Relaxed structures: Co4Ga3Ge

Films of Co4Ga3Ge with (110) faces were cut to different thicknesses. Each has the bulk's composition, and bare surfaces. Indices refer to the conventional cell of the ordered crystal (P4/mmm). The in-plane lattice was held at the bulk's, and all atoms relaxed.

The (110) surface of Co4Ga3Ge (P4/mmm), 4.0 Å film, spin-polarized, relaxed in PBEsol:
16
Lattice="11.4675 0 0 0 4.0186 0 0 0 15.0092" pbc="T T F"
Ga 0 0 6.342
Ge 5.734 0 6.31
Ga 2.941 0 6.354
Ga 8.527 0 6.354
Co 4.396 2.009 6.614
Co 7.071 2.009 6.614
Co 1.463 2.009 6.661
Co 10.005 2.009 6.661
Co 1.463 0 8.348
Co 10.005 0 8.348
Co 4.396 0 8.396
Co 7.071 0 8.396
Ga 0 2.009 8.667
Ga 2.941 2.009 8.655
Ge 5.734 2.009 8.7
Ga 8.527 2.009 8.655

The (110) surface of Co4Ga3Ge (P4/mmm), 4.0 Å film, spin-polarized, relaxed in r2SCAN (doubtful):
16
Lattice="11.4378 0 0 0 4.047 0 0 0 15.0092" pbc="T T F"
Ge 5.719 0 6.232
Ga 0 0 6.374
Ga 2.953 0 6.367
Ga 8.485 0 6.367
Co 1.484 2.023 6.546
Co 9.953 2.023 6.546
Co 4.395 2.023 6.581
Co 7.043 2.023 6.581
Co 4.395 0 8.428
Co 7.043 0 8.428
Co 1.484 0 8.464
Co 9.953 0 8.464
Ga 0 2.023 8.635
Ga 2.953 2.023 8.642
Ga 8.485 2.023 8.642
Ge 5.719 2.023 8.778

The (110) surface of Co4Ga3Ge (P4/mmm), 6.0 Å film, spin-polarized, relaxed in PBEsol:
24
Lattice="11.4675 0 0 0 4.0186 0 0 0 17.0185" pbc="T T F"
Ge 5.734 0 6.272
Ga 0 0 6.393
Ga 2.878 0 6.384
Ga 8.589 0 6.384
Co 1.454 2.009 6.617
Co 4.389 2.009 6.617
Co 7.079 2.009 6.617
Co 10.014 2.009 6.617
Co 1.45 0 8.509
Co 4.379 0 8.509
Co 7.089 0 8.509
Co 10.018 0 8.509
Ga 0 2.009 8.509
Ga 2.889 2.009 8.509
Ge 5.734 2.009 8.509
Ga 8.579 2.009 8.509
Co 1.454 2.009 10.401
Co 4.389 2.009 10.402
Co 7.079 2.009 10.402
Co 10.014 2.009 10.401
Ga 0 0 10.625
Ga 2.878 0 10.634
Ga 8.589 0 10.634
Ge 5.734 0 10.747

The (110) surface of Co4Ga3Ge (P4/mmm), 6.0 Å film, spin-polarized, relaxed in r2SCAN (doubtful):
24
Lattice="11.4378 0 0 0 4.047 0 0 0 17.0185" pbc="T T F"
Ge 5.719 0 6.344
Ga 0 0 6.394
Ga 2.838 0 6.413
Ga 8.599 0 6.413
Co 1.435 2.023 6.552
Co 4.331 2.023 6.564
Co 7.106 2.023 6.564
Co 10.003 2.023 6.552
Co 1.427 0 8.509
Co 4.367 0 8.509
Co 7.071 0 8.509
Co 10.011 0 8.509
Ga 0 2.023 8.509
Ga 2.848 2.023 8.509
Ge 5.719 2.023 8.509
Ga 8.59 2.023 8.509
Co 1.435 2.023 10.466
Co 4.331 2.023 10.454
Co 7.106 2.023 10.454
Co 10.003 2.023 10.466
Ga 0 0 10.625
Ga 2.838 0 10.605
Ga 8.599 0 10.605
Ge 5.719 0 10.675

The (110) surface of Co4Ga3Ge (P4/mmm), 8.0 Å film, spin-polarized, relaxed in PBEsol:
32
Lattice="11.4675 0 0 0 4.0186 0 0 0 19.0277" pbc="T T F"
Ge 5.734 0 6.262
Ga 0 0 6.356
Ga 2.86 0 6.362
Ga 8.608 0 6.362
Co 1.442 2.009 6.605
Co 4.385 2.009 6.628
Co 7.082 2.009 6.628
Co 10.026 2.009 6.605
Co 1.441 0 8.544
Co 10.027 0 8.544
Ga 0 2.009 8.51
Ga 2.859 2.009 8.506
Ge 5.734 2.009 8.504
Ga 8.609 2.009 8.506
Co 4.364 0 8.553
Co 7.103 0 8.553
Ga 0 0 10.518
Ga 2.859 0 10.522
Ge 5.734 0 10.524
Ga 8.609 0 10.522
Co 1.441 2.009 10.484
Co 4.364 2.009 10.475
Co 7.103 2.009 10.475
Co 10.027 2.009 10.484
Co 1.442 0 12.422
Co 4.385 0 12.4
Co 7.082 0 12.4
Co 10.026 0 12.422
Ga 0 2.009 12.672
Ga 2.86 2.009 12.666
Ga 8.608 2.009 12.666
Ge 5.734 2.009 12.766

The (110) surface of Co4Ga3Ge (P4/mmm), 8.0 Å film, spin-polarized, relaxed in r2SCAN (doubtful):
32
Lattice="11.4378 0 0 0 4.047 0 0 0 19.0277" pbc="T T F"
Ge 5.719 0 6.305
Ga 0 0 6.409
Ga 2.854 0 6.407
Ga 8.584 0 6.407
Co 1.443 2.023 6.53
Co 4.333 2.023 6.544
Co 7.104 2.023 6.544
Co 9.995 2.023 6.53
Co 1.44 0 8.548
Co 4.368 0 8.541
Co 7.07 0 8.541
Co 9.997 0 8.548
Ga 0 2.023 8.493
Ga 2.871 2.023 8.493
Ge 5.719 2.023 8.464
Ga 8.567 2.023 8.493
Ga 0 0 10.535
Ga 2.871 0 10.535
Ga 8.567 0 10.535
Co 1.44 2.023 10.48
Co 4.368 2.023 10.487
Co 7.07 2.023 10.487
Co 9.997 2.023 10.48
Ge 5.719 0 10.564
Co 1.443 0 12.498
Co 4.333 0 12.484
Co 7.104 0 12.484
Co 9.995 0 12.498
Ga 0 2.023 12.619
Ga 2.854 2.023 12.621
Ga 8.584 2.023 12.621
Ge 5.719 2.023 12.722

The (110) surface of Co4Ga3Ge (P4/mmm), 10.0 Å film, spin-polarized, relaxed in PBEsol:
40
Lattice="11.4675 0 0 0 4.0186 0 0 0 21.037" pbc="T T F"
Ga 0 0 6.333
Ga 2.854 0 6.347
Ge 5.734 0 6.259
Ga 8.614 0 6.347
Co 1.438 2.009 6.603
Co 4.381 2.009 6.633
Co 7.087 2.009 6.633
Co 10.029 2.009 6.603
Ga 0 2.009 8.506
Ga 2.851 2.009 8.497
Ge 5.734 2.009 8.498
Ga 8.616 2.009 8.497
Co 1.44 0 8.553
Co 4.365 0 8.579
Co 7.103 0 8.579
Co 10.028 0 8.553
Ga 0 0 10.518
Ga 2.843 0 10.518
Ge 5.734 0 10.518
Ga 8.625 0 10.518
Co 1.44 2.009 10.518
Co 4.361 2.009 10.518
Co 7.107 2.009 10.518
Co 10.027 2.009 10.518
Co 1.44 0 12.484
Co 4.365 0 12.458
Co 7.103 0 12.458
Co 10.028 0 12.484
Ga 0 2.009 12.531
Ga 2.851 2.009 12.54
Ge 5.734 2.009 12.539
Ga 8.616 2.009 12.54
Co 1.438 2.009 14.434
Co 4.381 2.009 14.404
Co 7.087 2.009 14.404
Co 10.029 2.009 14.434
Ga 0 0 14.703
Ga 2.854 0 14.69
Ga 8.614 0 14.69
Ge 5.734 0 14.778

The (110) surface of Co4Ga3Ge (P4/mmm), 10.0 Å film, spin-polarized, relaxed in r2SCAN (doubtful):
40
Lattice="11.4378 0 0 0 4.047 0 0 0 21.037" pbc="T T F"
Ge 5.719 0 6.257
Ga 0 0 6.386
Ga 2.839 0 6.382
Ga 8.599 0 6.382
Co 1.435 2.023 6.531
Co 4.316 2.023 6.501
Co 7.122 2.023 6.501
Co 10.003 2.023 6.531
Ge 5.719 2.023 8.422
Ga 0 2.023 8.492
Ga 2.87 2.023 8.48
Ga 8.567 2.023 8.48
Co 1.441 0 8.557
Co 4.362 0 8.556
Co 7.076 0 8.556
Co 9.997 0 8.557
Ga 0 0 10.518
Ga 2.869 0 10.518
Ge 5.719 0 10.518
Ga 8.569 0 10.518
Co 1.455 2.023 10.518
Co 4.37 2.023 10.518
Co 7.067 2.023 10.518
Co 9.983 2.023 10.518
Co 1.441 0 12.48
Co 4.362 0 12.481
Co 7.076 0 12.481
Co 9.997 0 12.48
Ga 0 2.023 12.545
Ga 2.87 2.023 12.557
Ge 5.719 2.023 12.615
Ga 8.567 2.023 12.557
Co 1.435 2.023 14.506
Co 4.316 2.023 14.536
Co 7.122 2.023 14.536
Co 10.003 2.023 14.506
Ga 0 0 14.651
Ga 2.839 0 14.654
Ga 8.599 0 14.654
Ge 5.719 0 14.78
